Computed properties of SnGeSb4Te5S3 (Cm)

SnGeSb4Te5S3 was modelled from SnGeSb4Te8 (Cm; itself made from GeSb2Te4 by substitution) by replacing 37.5% of the Te by S in an ordered pattern.

We optimised the atoms and lattice with plane-wave rev-vdW-DF2 in VASP, keeping the symmetry.

Computing times, on virtual CPUs of a shared server
Method | k-points | One run
rev-vdW-DF2 (VASP) | 5×3×5 | 3.4 min on 12 CPUs
One run is the wall time to compute the 14-atom cell from scratch, at fixed geometry with those k-points, plus any analysis of its bands, orbitals and charges, which differs between methods.

The formation energy's elemental references include the S8 molecule.

The crystal is monoclinic (Cm). Its primitive cell in POSCAR format:
SnGeSb4Te5S3
1.0
0 4.1747 0
-0.5329 0 7.0925
13.8735 -2.0874 0.2385
Ge Sn Sb S Te
1 1 4 3 5
Direct
0.3482 0.7461 0.6965
0.8605 0.2769 0.721
0.6376 0.2031 0.2753
0.4934 0.501 0.9868
0.1356 0.7318 0.2713
0.0046 0.0071 0.0093
0.3121 0.4294 0.6242
0.4512 0.1635 0.9024
0.5617 0.8651 0.1234
0.2052 0.0711 0.4104
0.0676 0.3681 0.1352
0.7955 0.9075 0.5909
0.6964 0.5632 0.3928
0.9303 0.6662 0.8606

Sn has 4 S at 2.74 to 3.40 and 2 Te at 3.10 to 3.29 Å; Ge has 1 S at 2.41 and 4 Te at 2.83 to 3.16 Å.

Property | rev-vdW-DF2
Formation energy (eV/atom) | −0.203
Volume per atom (Å³) | 29.38

Its rev-vdW-DF2 energy of mixing from SnGeSb4Te8 and SnGeSb4S8 in the Cm structure is +20 meV/atom.